Hexagonal TaNb6N7 from first principles

The starting structure is that of NbN (P-6m2), with 1/7 of the Nb replaced by Ta in one ordered arrangement.

How was it computed?
We optimised the atoms and lattice with plane-wave PBE in VASP, keeping the symmetry. For comparison we relaxed it with the machine-learned potential SevenNet-l3i5.

Computing times, on virtual CPUs of a shared server
Method | k-points | One run
PBE (VASP) | 9×9×1 | not given
r2SCAN (Quantum ESPRESSO) | 9×9×1 | 4.6 min on 4 CPUs
SevenNet-l3i5 | n/a | 1.1 s on 1 CPU
One run is the wall time to compute the 14-atom cell from scratch, at fixed geometry with those k-points, plus any analysis of its bands, orbitals and charges, which differs between methods.

Where are the atoms?
data_TaNb6N7
_symmetry_space_group_name_H-M 'P-6m2'
_symmetry_Int_Tables_number 187
_cell_length_a 2.959
_cell_length_b 2.959
_cell_length_c 20.195
_cell_angle_alpha 90
_cell_angle_beta 90
_cell_angle_gamma 120
loop_
_atom_site_label
_atom_site_fract_x
_atom_site_fract_y
_atom_site_fract_z
N1 0.3333 0.6667 0.0712
N2 0.3333 0.6667 0.2144
N3 0.3333 0.6667 0.3572
N4 0.3333 0.6667 0.5
Nb1 0.6667 0.3333 0.1432
Nb2 0.6667 0.3333 0.2859
Nb3 0.6667 0.3333 0.4286
Ta1 0.6667 0.3333 0

Ta has 6 N at 2.23 Å; Nb has 6 N at 2.23 to 2.24 Å.

What is known of its stability?
At 0 K, PBE finds no imaginary vibration at the zone centre.

What does the calculation predict?
Property | PBE | SevenNet-l3i5
Formation energy (eV/atom) | −1.172 | −1.121
Bulk modulus (GPa) | 319 | 337